Tetragonal Eu2CrGa8 from first principles

The starting structure is that of Ho2FeGa8 (P4/mmm), with Ho replaced by Eu, and Fe replaced by Cr.

VASP relaxed the atoms and the lattice in PBE+U, with PBE PAW potentials (Cr_pv, Ga_d, Eu), a 520 eV cutoff, Gaussian smearing of 0.1 eV, U = 6 eV on Eu f and 6×6×2 k-points along the computed cell's own vectors. The spins are collinear and spin–orbit coupling is left out, so no moment has an orbital part. An atom's moment is the part within a sphere round it, so the atoms' moments needn't add up to the cell's. In a test, such moments on V to Ni lay typically 0.2 to 0.4 μB from measured ordered moments. In a test, a search of spin orders like the one below ended with antiparallel spins for three in four known antiferromagnets, and with parallel ones for seven in eight ferromagnets.

Computing times, on virtual CPUs of a shared Intel Xeon server
Method | k-points | Work | Runs | Total CPU time
PBE+U (VASP) | 6×6×2 | 1 cell of 11 atoms, relaxed | 8 | 34 h
A total includes any relaxation, mostly from another method's geometry, and further runs for band edges, spin states, other properties or references, whose cells and meshes can differ.

The PBE+U formation energy is against the pure elements, each relaxed by the same method, and has no fitted corrections. In a test on known compounds, such values lay typically 0.05 eV per atom from measured enthalpies, and over 0.18 in one case of ten. It doesn't show whether the crystal is stable against other compounds.

The crystal is tetragonal (P4/mmm). Its 11-atom cell in POSCAR format:
Eu2CrGa8
1.0
4.4517 0 0
0 4.4517 0
0 0 11.4769
Cr Ga Eu
1 8 2
Direct
0 0 0
0.5 0 0.5
0 0.5 0.5
0.5 0.5 0.6801
0.5 0.5 0.3199
0.5 0 0.8824
0 0.5 0.8824
0.5 0 0.1176
0 0.5 0.1176
0 0 0.6942
0 0 0.3058

Spin moments in μB, in the same order of atoms:
PBE+U: −2.73 0.00 0.00 −0.02 −0.02 0.02 0.02 0.02 0.02 6.67 6.67

Net spin moment of the 11-atom cell: PBE+U gives 11.29 μB
Formation energy: PBE+U gives −0.217 eV/atom
Volume: PBE+U gives 20.68 Å³ per atom

In PBE+U the state given has antiparallel spins that don't cancel, and no gap or one of under 0.1 eV. Its spins started with sizes of 3 μB on Cr and 7 μB on Eu. The crystal was first relaxed from a start with the spin of Eu opposed to those of the 3d metals, and two other patterns of signs were then tried at that geometry. The first state is the one given. The nearest other had parallel spins, with a net moment of 16.96 μB for this cell, and lay 22 meV per atom of Cr or Eu above it. An order that wasn't tried may lie lower. The relaxation kept the symmetry of the atoms and their starting spins. Any distortions of under 0.02 Å were then averaged out.